Relaxed structures: CrB

Films of CrB with (100) faces were cut to different thicknesses. Each has the bulk's composition, and bare surfaces. The in-plane lattice was held at the bulk's, and all atoms relaxed.

The (100) surface of CrB (I41/amd), 4.3 Å film, spin-polarized, relaxed in PBEsol:
24
Lattice="15.5379 0 0 0 2.8929 0 0 0 15.8928" pbc="T T F"
B 1.492 0 6.5
B 6.288 0 6.519
B 5.365 1.446 6.519
B 10.161 1.446 6.5
Cr 8.575 0 6.591
Cr 14.786 0 6.606
Cr 3.078 1.446 6.591
Cr 12.406 1.446 6.606
B 2.48 0 7.946
Cr 4.707 0 7.946
Cr 10.855 0 7.946
B 13.089 0 7.946
Cr 0.798 1.446 7.946
Cr 6.946 1.446 7.946
B 9.173 1.446 7.946
B 14.102 1.446 7.946
Cr 8.575 0 9.302
Cr 14.786 0 9.287
Cr 3.078 1.446 9.302
Cr 12.406 1.446 9.287
B 1.492 0 9.393
B 6.288 0 9.374
B 5.365 1.446 9.374
B 10.161 1.446 9.393

The (100) surface of CrB (I41/amd), 5.8 Å film, spin-polarized, relaxed in PBEsol:
32
Lattice="15.5379 0 0 0 2.8929 0 0 0 17.3392" pbc="T T F"
B 1.529 0 6.49
Cr 14.822 0 6.533
B 10.124 1.446 6.49
Cr 12.369 1.446 6.533
B 6.296 0 6.574
Cr 8.54 0 6.631
Cr 3.113 1.446 6.631
B 5.357 1.446 6.574
B 13.087 0 7.834
B 14.104 1.446 7.834
Cr 10.843 0 7.922
Cr 0.81 1.446 7.922
B 2.468 0 7.952
Cr 4.707 0 8.004
Cr 6.947 1.446 8.004
B 9.186 1.446 7.952
Cr 14.716 0 9.335
Cr 12.476 1.446 9.335
B 1.417 0 9.387
Cr 8.579 0 9.417
Cr 3.074 1.446 9.417
B 10.237 1.446 9.387
B 6.335 0 9.506
B 5.318 1.446 9.506
Cr 10.882 0 10.708
Cr 0.771 1.446 10.708
B 2.355 0 10.849
Cr 4.6 0 10.806
B 13.126 0 10.765
Cr 7.053 1.446 10.806
B 9.298 1.446 10.849
B 14.065 1.446 10.765

The (100) surface of CrB (I41/amd), 7.2 Å film, spin-polarized, relaxed in PBEsol:
40
Lattice="15.5379 0 0 0 2.8929 0 0 0 18.7856" pbc="T T F"
B 1.482 0 6.507
B 6.292 0 6.512
B 5.362 1.446 6.512
B 10.171 1.446 6.507
Cr 8.582 0 6.592
Cr 14.777 0 6.577
Cr 3.071 1.446 6.592
Cr 12.415 1.446 6.577
B 2.469 0 7.943
Cr 4.707 0 7.939
B 13.081 0 7.908
Cr 6.947 1.446 7.939
B 9.184 1.446 7.943
B 14.11 1.446 7.908
Cr 10.855 0 7.961
Cr 0.798 1.446 7.961
B 1.45 0 9.393
B 6.332 0 9.393
Cr 8.575 0 9.393
Cr 14.725 0 9.393
Cr 3.078 1.446 9.393
B 5.321 1.446 9.393
B 10.204 1.446 9.393
Cr 12.466 1.446 9.393
B 2.469 0 10.842
Cr 4.707 0 10.846
Cr 10.855 0 10.825
Cr 0.798 1.446 10.825
Cr 6.947 1.446 10.846
B 9.184 1.446 10.842
B 13.081 0 10.877
B 14.11 1.446 10.877
Cr 8.582 0 12.194
Cr 14.777 0 12.208
Cr 3.071 1.446 12.194
Cr 12.415 1.446 12.208
B 1.482 0 12.278
B 6.292 0 12.274
B 5.362 1.446 12.274
B 10.171 1.446 12.278
